Relaxed structures: Sc5GaN6

One point defect at a time was put into Sc5GaN6: N vacancy (site 3 of 3); Sc vacancy (site 3 of 3); F interstitial. The perfect cell has 48 atoms. Its lattice was held, and the atoms relaxed.

A neutral N vacancy (site 3 of 3) in Sc5GaN6 (P-3m1), 48-atom cell, relaxed in r2SCAN:
{"group": "P3m1", "cell": {"a": 6.318, "c": 15.326}, "sites": [["Ga", "1b", "1/3", "2/3", 0.5001], ["Ga", "3d", 0.3411, 0.1705, 0.4976], ["N", "1a", 0, 0, 0.0852], ["N", "1b", "1/3", "2/3", 0.2563], ["N", "1b", "1/3", "2/3", 0.7434], ["N", "1c", "2/3", "1/3", 0.4249], ["N", "1c", "2/3", "1/3", 0.9141], ["N", "3d", 0.0001, 0.5, 0.0852], ["N", "3d", 0.0022, 0.5011, 0.5773], ["N", "3d", 0.1655, 0.3309, 0.4252], ["N", "3d", 0.1669, 0.3337, 0.9143], ["N", "3d", 0.3317, 0.1659, 0.7433], ["N", "3d", 0.3337, 0.1669, 0.2559], ["Sc", "1a", 0, 0, 0.3385], ["Sc", "1a", 0, 0, 0.8299], ["Sc", "1b", "1/3", "2/3", 0], ["Sc", "1c", "2/3", "1/3", 0.1686], ["Sc", "1c", "2/3", "1/3", 0.6614], ["Sc", "3d", 0.0007, 0.5003, 0.3379], ["Sc", "3d", 0.1665, 0.3331, 0.1686], ["Sc", "3d", 0.1708, 0.3417, 0.6626], ["Sc", "3d", 0.3328, 0.1664, 0], ["Sc", "3d", 0.5006, 0.0011, 0.832]]}

A neutral N vacancy (site 3 of 3) in Sc5GaN6 (P-3m1), 48-atom cell, relaxed in PBEsol:
{"group": "P3m1", "cell": {"a": 6.283, "c": 15.228}, "sites": [["Ga", "1b", "1/3", "2/3", 0.5001], ["Ga", "3d", 0.3398, 0.1699, 0.4978], ["N", "1a", 0, 0, 0.0851], ["N", "1b", "1/3", "2/3", 0.2561], ["N", "1b", "1/3", "2/3", 0.7435], ["N", "1c", "2/3", "1/3", 0.4244], ["N", "1c", "2/3", "1/3", 0.9142], ["N", "3d", 0, 0.5, 0.0851], ["N", "3d", 0.0023, 0.5012, 0.578], ["N", "3d", 0.1654, 0.3308, 0.4247], ["N", "3d", 0.1669, 0.3337, 0.9144], ["N", "3d", 0.3317, 0.1659, 0.7435], ["N", "3d", 0.3337, 0.1669, 0.2556], ["Sc", "1a", 0, 0, 0.3379], ["Sc", "1a", 0, 0, 0.8301], ["Sc", "1b", "1/3", "2/3", 0], ["Sc", "1c", "2/3", "1/3", 0.1685], ["Sc", "1c", "2/3", "1/3", 0.6617], ["Sc", "3d", 0.0006, 0.5003, 0.3378], ["Sc", "3d", 0.1666, 0.3332, 0.1685], ["Sc", "3d", 0.1708, 0.3417, 0.6628], ["Sc", "3d", 0.3329, 0.1664, 0], ["Sc", "3d", 0.5006, 0.0011, 0.8321]]}

A neutral Sc vacancy (site 3 of 3) in Sc5GaN6 (P-3m1), 48-atom cell, spin-polarized, relaxed in r2SCAN:
{"group": "P-3m1", "cell": {"a": 6.318, "c": 15.326}, "sites": [["Ga", "1b", 0, 0, 0.5], ["Ga", "3f", 0, 0.5, 0.5], ["N", "2c", 0, 0, 0.2543], ["N", "2d", "1/3", "2/3", 0.4235], ["N", "2d", "1/3", "2/3", 0.916], ["N", "6i", 0.0013, 0.5007, 0.7435], ["N", "6i", 0.1665, 0.333, 0.5767], ["N", "6i", 0.1749, 0.3499, 0.0901], ["Sc", "2d", "1/3", "2/3", 0.1723], ["Sc", "2d", "1/3", "2/3", 0.662], ["Sc", "3e", 0, 0.5, 0], ["Sc", "6i", 0.164, 0.328, 0.8342], ["Sc", "6i", 0.1662, 0.3325, 0.3395]]}

A neutral Sc vacancy (site 3 of 3) in Sc5GaN6 (P-3m1), 48-atom cell, spin-polarized, relaxed in PBEsol (doubtful):
{"group": "P-3m1", "cell": {"a": 6.283, "c": 15.228}, "sites": [["Ga", "1b", 0, 0, 0.5], ["Ga", "3f", 0, 0.5, 0.5], ["N", "2c", 0, 0, 0.2541], ["N", "2d", "1/3", "2/3", 0.423], ["N", "2d", "1/3", "2/3", 0.9161], ["N", "6i", 0.0019, 0.501, 0.7433], ["N", "6i", 0.1665, 0.3329, 0.5771], ["N", "6i", 0.175, 0.3501, 0.0902], ["Sc", "2d", "1/3", "2/3", 0.1715], ["Sc", "2d", "1/3", "2/3", 0.6624], ["Sc", "3e", 0, 0.5, 0], ["Sc", "6i", 0.1637, 0.3274, 0.8349], ["Sc", "6i", 0.1663, 0.3327, 0.3389]]}

A neutral F interstitial in Sc5GaN6 (P-3m1), 48-atom cell, relaxed in r2SCAN:
49
Lattice="3.159 -5.4716 0 3.159 5.4716 0 0 0 15.3261" pbc="T T T"
Sc 1.655 -2.726 0.022
Sc 0.072 0.012 0.017
Sc 3.236 0.011 0.008
Sc 1.651 2.748 0.018
N 3.222 -1.805 1.297
N 1.645 0.929 1.3
N 4.809 0.934 1.288
N 3.232 3.666 1.296
Sc 3.227 -3.638 2.581
Sc 1.652 -0.87 2.554
Sc 4.796 -0.879 2.568
Sc 3.211 1.833 2.552
N 3.23 0.034 3.827
N 3.192 -5.41 3.884
N 1.64 -2.73 3.894
N 1.638 2.775 3.876
Sc 3.232 3.647 5.028
Sc 3.195 -1.84 5.115
Sc 4.732 0.983 5.15
Sc 1.655 0.936 5.228
F 5.018 -0.83 6.28
N 3.208 -3.596 6.534
N 1.392 -0.98 6.527
N 2.675 -0.404 6.456
N 3.172 2.119 6.459
Ga 4.72 2.711 7.628
Ga 0.182 0.055 7.83
Ga 1.696 2.564 7.769
Ga 3.308 -0.022 8.116
N 4.865 0.872 8.83
N 3.293 -1.859 8.908
N 1.687 0.884 8.926
N 3.222 3.634 8.903
Sc 3.246 -3.644 10.231
Sc 1.663 -0.952 10.243
Sc 4.859 -0.957 10.244
Sc 3.252 1.839 10.264
N 1.67 -2.752 11.453
N 0.093 -0.009 11.459
N 3.251 -0.007 11.454
N 1.672 2.719 11.464
Sc 3.245 -1.825 12.799
Sc 1.662 0.907 12.793
Sc 4.824 0.906 12.792
Sc 3.244 3.648 12.811
N 3.24 -3.643 14.04
N 1.66 -0.909 14.039
N 4.817 -0.909 14.042
N 3.238 1.828 14.042

A neutral F interstitial in Sc5GaN6 (P-3m1), 48-atom cell, relaxed in PBEsol:
49
Lattice="3.1414 -5.441 0 3.1414 5.441 0 0 0 15.2278" pbc="T T T"
Sc 1.644 -2.711 0.019
Sc 0.069 0.012 0.015
Sc 3.216 0.01 0.006
Sc 1.64 2.732 0.017
N 3.202 -1.797 1.287
N 1.633 0.924 1.289
N 4.78 0.928 1.279
N 3.211 3.645 1.286
Sc 1.64 -0.867 2.53
Sc 4.767 -0.874 2.545
Sc 3.193 1.823 2.529
Sc 3.204 -3.616 2.555
N 3.207 0.031 3.801
N 1.626 2.759 3.846
N 3.172 -5.382 3.855
N 1.628 -2.716 3.862
Sc 3.211 3.628 4.987
Sc 3.17 -1.824 5.068
Sc 4.7 0.978 5.115
Sc 1.631 0.944 5.159
F 4.978 -0.841 6.245
N 2.646 -0.38 6.415
N 3.177 2.091 6.413
N 3.2 -3.578 6.481
N 1.399 -0.97 6.464
Ga 4.722 2.684 7.597
Ga 1.692 2.553 7.717
Ga 0.181 0.044 7.792
Ga 3.297 -0.011 8.074
N 3.27 -1.854 8.847
N 4.849 0.875 8.792
N 3.206 3.616 8.846
N 1.678 0.88 8.882
Sc 3.231 -3.625 10.178
Sc 1.656 -0.945 10.184
Sc 4.831 -0.95 10.191
Sc 3.235 1.83 10.206
N 1.662 -2.735 11.386
N 0.092 -0.01 11.391
N 3.233 -0.008 11.383
N 1.663 2.706 11.396
Sc 3.226 -1.815 12.721
Sc 1.653 0.902 12.716
Sc 4.797 0.901 12.714
Sc 3.226 3.627 12.732
N 3.221 -3.623 13.952
N 1.65 -0.904 13.951
N 4.79 -0.904 13.954
N 3.219 1.817 13.954
